InSc5GaN7 (Cm)

InSc5GaN7 was built from YSc5GaN7 (Cm; itself made from ScN by substitution) by replacing Y by In.

We optimised the atoms and lattice with plane-wave PBEsol in VASP, keeping the symmetry. We then ran mBJ (VASP) on the result. For comparison we relaxed it with the machine-learned potential PET-OMat-S+D3(BJ).

Computing times, on virtual CPUs of a shared server
Method | k-points | One run
PBEsol (VASP) | 9×9×3 | 2.5 min on 6 CPUs
mBJ (VASP) | 9×9×3 | 13 min on 6 CPUs
PET-OMat-S+D3(BJ) | n/a | under 1 s on 1 CPU
One run is the wall time to compute the 14-atom cell from scratch, at fixed geometry with those k-points, plus any analysis of its bands, orbitals and charges, which differs between methods.

Monoclinic, Cm (No. 8), with a = 10.408 Å, b = 3.172 Å, c = 9.518 Å, β = 95.8°
N 2a (0.0775, 0, 0.793), 2a (0.7919, 0, 0.651), 2a (0.4921, 0, 0.496), 2a (0.2148, 0, 0.350), 2a (0.9283, 0, 0.212), 2a (0.6419, 0, 0.070), 2a (0.3552, 0, 0.928)
Sc 2a (0.9995, 0, 0.998), 2a (0.4283, 0, 0.716), 2a (0.8565, 0, 0.427), 2a (0.5709, 0, 0.283), 2a (0.2846, 0, 0.139)
Ga 2a (0.7151, 0, 0.863)
In 2a (0.1433, 0, 0.573)

Sc has 6 N at 2.18 to 2.30 Å; In has 6 N at 2.27 to 2.32 Å; Ga has 6 N at 2.19 to 2.25 Å.

At 0 K, PET-OMat-S+D3(BJ) finds no imaginary vibration in a supercell of 56 atoms.

Property | Method and value
Band gap (eV) | PBEsol gives 0.68, mBJ gives 1.71
Formation energy (eV/atom) | PBEsol gives −1.457, PET-OMat-S+D3(BJ) gives −1.501
Volume per atom (Å³) | PBEsol gives 11.17, PET-OMat-S+D3(BJ) gives 11.22
Bulk modulus (GPa) | PET-OMat-S+D3(BJ) gives 200
Harmonic-mean electron mass (m_e) | PBEsol gives 0.400, mBJ gives 0.539
Harmonic-mean hole mass (m_e) | PBEsol gives 0.63, mBJ gives 0.90

In PBEsol the gap is indirect; the valence edge is mainly N p; the conduction edge is mainly Sc d.